Relaxed structures: Ca2ZnGa4Al3

One point defect at a time was put into Ca2ZnGa4Al3: Ca vacancy; Ga vacancy (site 3 of 3); Ga interstitial. The perfect cell has 30 atoms. Its lattice was held, and the atoms relaxed.

Ca2ZnGa4Al3 (P-4m2), relaxed in r2SCAN:
{"group": "P-4m2", "cell": {"a": 4.255, "c": 10.907}, "sites": [["Al", "1b", 0.5, 0.5, 0], ["Al", "2g", 0, 0.5, 0.3635], ["Ca", "2g", 0, 0.5, 0.7523], ["Ga", "1c", 0.5, 0.5, 0.5], ["Ga", "1d", 0, 0, 0.5], ["Ga", "2g", 0, 0.5, 0.1359], ["Zn", "1a", 0, 0, 0]]}

Ca2ZnGa4Al3 (P-4m2), relaxed in PBEsol:
{"group": "P-4m2", "cell": {"a": 4.222, "c": 10.897}, "sites": [["Al", "1b", 0.5, 0.5, 0], ["Al", "2g", 0, 0.5, 0.3626], ["Ca", "2g", 0, 0.5, 0.7523], ["Ga", "1c", 0.5, 0.5, 0.5], ["Ga", "1d", 0, 0, 0.5], ["Ga", "2g", 0, 0.5, 0.1361], ["Zn", "1a", 0, 0, 0]]}

A neutral Ca vacancy in Ca2ZnGa4Al3 (P-4m2), 30-atom cell, relaxed in r2SCAN:
29
Lattice="4.2553 4.2553 0 -4.2553 8.5105 0 0 0 10.9067" pbc="T T T"
Al 2.095 2.127 0.03
Al 2.16 6.383 0.03
Zn 0 8.511 0.009
Ga -2.106 4.252 1.479
Ga 2.128 4.255 1.473
Ga -2.149 8.513 1.479
Ca 0.002 6.394 2.7
Ca -0.002 10.627 2.7
Al -2.043 4.182 3.939
Al 2.128 4.255 3.917
Al -2.213 8.584 3.939
Ga -2.128 6.383 5.406
Ga 0 8.511 5.393
Ga 2.125 2.154 5.465
Ga 0.031 4.257 5.471
Ga 4.224 4.254 5.471
Ga 2.13 6.356 5.465
Al 0 2.128 6.962
Al -0.008 6.4 6.953
Al 0.008 10.621 6.953
Ca -2.118 4.252 8.224
Ca 2.128 4.255 8.235
Ca -2.137 8.514 8.224
Ga 0 2.128 9.422
Ga 0.017 6.388 9.428
Ga -0.017 10.633 9.428
Zn 0 0.009 10.905
Zn 0 4.246 10.905
Al -2.128 6.383 10.903

A neutral Ca vacancy in Ca2ZnGa4Al3 (P-4m2), 30-atom cell, relaxed in PBEsol:
29
Lattice="4.2218 4.2218 0 -4.2218 8.4436 0 0 0 10.8967" pbc="T T T"
Al 2.084 2.111 0.025
Al 2.138 6.333 0.025
Zn 0 8.444 0.012
Ga -2.085 4.218 1.477
Ga 2.111 4.222 1.472
Ga -2.137 8.447 1.477
Ca -0.004 6.351 2.695
Ca 0.004 10.536 2.695
Al -2.013 4.138 3.925
Al 2.111 4.222 3.907
Al -2.208 8.527 3.925
Ga -2.111 6.333 5.388
Ga 0 8.444 5.371
Ga 2.114 2.139 5.469
Ga 0.034 4.23 5.477
Ga 4.188 4.214 5.477
Ga 2.108 6.304 5.469
Al 0 2.111 6.967
Al -0.016 6.361 6.957
Al 0.016 10.526 6.957
Ca -2.097 4.217 8.222
Ca 2.111 4.222 8.228
Ca -2.124 8.448 8.222
Ga 0 2.111 9.414
Ga 0.017 6.341 9.417
Ga -0.017 10.546 9.417
Zn 0.003 4.218 10.89
Zn 4.219 4.225 10.89
Al -2.111 6.333 10.891

A neutral Ga vacancy (site 3 of 3) in Ca2ZnGa4Al3 (P-4m2), 30-atom cell, relaxed in r2SCAN:
29
Lattice="4.2553 4.2553 0 -4.2553 8.5105 0 0 0 10.9067" pbc="T T T"
Al -2.128 6.383 0.009
Zn 0 8.511 0.02
Ga 2.128 4.255 1.41
Ga -2.107 4.236 1.461
Ga -2.148 8.53 1.461
Ca 0 2.128 2.665
Ca 0.005 6.401 2.686
Ca -0.005 10.62 2.686
Al -2.095 4.234 3.962
Al 2.128 4.255 3.95
Al -2.16 8.532 3.962
Ga -2.128 6.383 5.441
Ga 0 8.511 5.43
Ga -0.014 0.093 5.503
Ga 2.037 2.139 5.495
Ga 0.014 4.162 5.503
Ga 2.218 6.371 5.495
Al 0.024 6.363 6.919
Al -0.024 10.658 6.919
Al 0 2.128 7.243
Ca 2.128 4.255 8.196
Ca -2.09 8.478 8.196
Ca 2.09 8.543 8.196
Ga 0.06 6.316 9.443
Ga -0.06 10.705 9.443
Al 1.98 2.112 10.835
Al 2.275 6.398 10.835
Zn 0.015 0.1 10.859
Zn -0.015 4.155 10.859

A neutral Ga vacancy (site 3 of 3) in Ca2ZnGa4Al3 (P-4m2), 30-atom cell, relaxed in PBEsol:
29
Lattice="4.2218 4.2218 0 -4.2218 8.4436 0 0 0 10.8967" pbc="T T T"
Al -2.111 6.333 0
Zn 0 8.444 0.012
Ga -2.077 4.174 1.436
Ga 2.111 4.222 1.393
Ga -2.145 8.491 1.436
Ca 0 2.111 2.623
Ca 0.001 6.358 2.651
Ca -0.001 10.529 2.651
Al -2.049 4.178 3.944
Al -2.173 8.488 3.944
Al 2.111 4.222 3.968
Ga -2.111 6.333 5.409
Ga 0 8.444 5.391
Ga -0.007 0.156 5.581
Ga 1.961 2.113 5.561
Ga 0.007 4.066 5.581
Ga 2.261 6.33 5.561
Al 0.033 6.312 6.908
Al -0.033 10.575 6.908
Al 0 2.111 7.576
Ca 2.111 4.222 8.166
Ca -2.047 8.37 8.179
Ca 2.047 8.517 8.179
Ga 0.072 6.297 9.433
Ga -0.072 10.59 9.433
Al 1.849 2.105 10.71
Al 2.373 6.339 10.71
Zn 0.006 0.084 10.794
Zn -0.006 4.138 10.794

A neutral Ga interstitial in Ca2ZnGa4Al3 (P-4m2), 30-atom cell, relaxed in r2SCAN:
31
Lattice="4.2553 4.2553 0 -4.2553 8.5105 0 0 0 10.9067" pbc="T T T"
Zn -4.085 8.487 0.041
Al -2.11 10.421 0.045
Zn -0.207 4.318 0.099
Al 2.071 6.591 0.067
Ga 2.121 4.272 1.345
Ga 2.022 8.615 1.54
Ga -2.087 8.447 1.557
Ca 0.001 2.187 2.624
Ca -0.035 6.425 2.641
Ca -0.107 10.766 2.602
Al 2.081 4.393 3.859
Al -2.078 8.509 4.023
Al 1.808 8.82 3.961
Ga -0.198 4.374 5.014
Ga 2.246 6.647 5.131
Ga -1.869 10.686 5.234
Ga 0.006 12.562 5.25
Ga -1.886 6.438 5.644
Ga -0.004 8.236 5.679
Al 0.755 3.027 6.917
Al 0.085 10.541 6.891
Al 0.55 5.837 7.01
Ga 3.207 5.386 7.061
Ca -2.164 8.529 8.105
Ca -2.1 4.225 8.182
Ca 2.088 4.209 9.249
Ga -0.041 2.134 9.337
Ga -0.023 6.391 9.412
Ga -0.005 10.627 9.401
Al -2.143 6.404 10.863
Zn -0.027 8.513 10.868

A neutral Ga interstitial in Ca2ZnGa4Al3 (P-4m2), 30-atom cell, relaxed in PBEsol:
31
Lattice="4.2218 4.2218 0 -4.2218 8.4436 0 0 0 10.8967" pbc="T T T"
Zn -0.201 4.261 0.085
Al 2.088 6.544 0.056
Zn -4.033 8.414 0.066
Al -2.086 10.331 0.068
Ga 2.112 4.222 1.313
Ga -2.025 8.343 1.554
Ga 2.016 8.535 1.557
Ca 0.015 2.128 2.56
Ca 0.054 6.274 2.601
Ca -0.049 10.626 2.598
Al 2.13 4.25 3.774
Al -1.864 8.213 3.987
Al 1.858 8.684 3.99
Ga -0.104 4.292 5.045
Ga -2.031 10.462 5.046
Ga 2.154 6.462 5.1
Ga -4.096 8.48 5.095
Ga -2.107 6.343 5.775
Ga 0.005 8.431 5.789
Al 0.918 3.027 6.984
Al 0.401 5.931 6.967
Al -0.385 10.939 6.963
Ga 3.174 5.277 7.07
Ca -2.109 4.223 8.168
Ca -2.116 8.443 8.17
Ga -0.006 2.106 9.317
Ca 2.086 4.2 9.291
Ga -0.003 6.33 9.407
Ga -0.009 10.549 9.408
Al -2.115 6.328 10.848
Zn -0.002 8.441 10.852
